Relaxed structures: Fe6Co3PtNi2

The amount of Zn in Fe6Co3PtNi2 was varied, by putting it in place of one Fe atom (site 2 of 3) in cells of 24 and 12 atoms. In each cell the atoms and the lattice relaxed.

Zn substituting for Fe (site 2 of 3) in Fe6Co3PtNi2 (P4/mmm), 8.33% Zn, spin-polarized, relaxed in PBEsol:
24
Lattice="-2.6627 2.6627 0 -2.6627 -2.6627 0 2.6627 0 19.3472" pbc="T T T"
Pt -1.331 -1.331 0.023
Pt -1.331 1.331 0.023
Fe -2.663 0 1.867
Fe 0 0 1.907
Co -1.331 -1.331 3.459
Co -1.331 1.331 3.459
Fe -2.663 0 4.935
Fe 0 0 4.943
Ni -1.331 -1.331 6.542
Ni -1.331 1.331 6.542
Fe -2.663 0 8.15
Fe 0 0 8.152
Co -1.331 -1.331 9.667
Co -1.331 1.331 9.667
Fe -2.663 0 11.181
Fe 0 0 11.187
Ni -1.331 -1.331 12.79
Ni -1.331 1.331 12.79
Fe -2.663 0 14.379
Fe 0 0 14.412
Co -1.331 -1.331 15.895
Co -1.331 1.331 15.895
Fe -2.663 0 17.429
Zn 0 0 17.526

Zn substituting for Fe (site 2 of 3) in Fe6Co3PtNi2 (P4/mmm), 16.7% Zn, spin-polarized, relaxed in PBEsol:
12
Lattice="2.8543 0 0 0 2.8543 0 0 0 16.9466" pbc="T T T"
Pt 1.427 1.427 0.035
Fe 0 0 1.7
Co 1.427 1.427 3.082
Fe 0 0 4.415
Ni 1.427 1.427 5.77
Fe 0 0 7.128
Co 1.427 1.427 8.467
Fe 0 0 9.81
Ni 1.427 1.427 11.161
Fe 0 0 12.544
Co 1.427 1.427 13.806
Zn 0 0 15.289
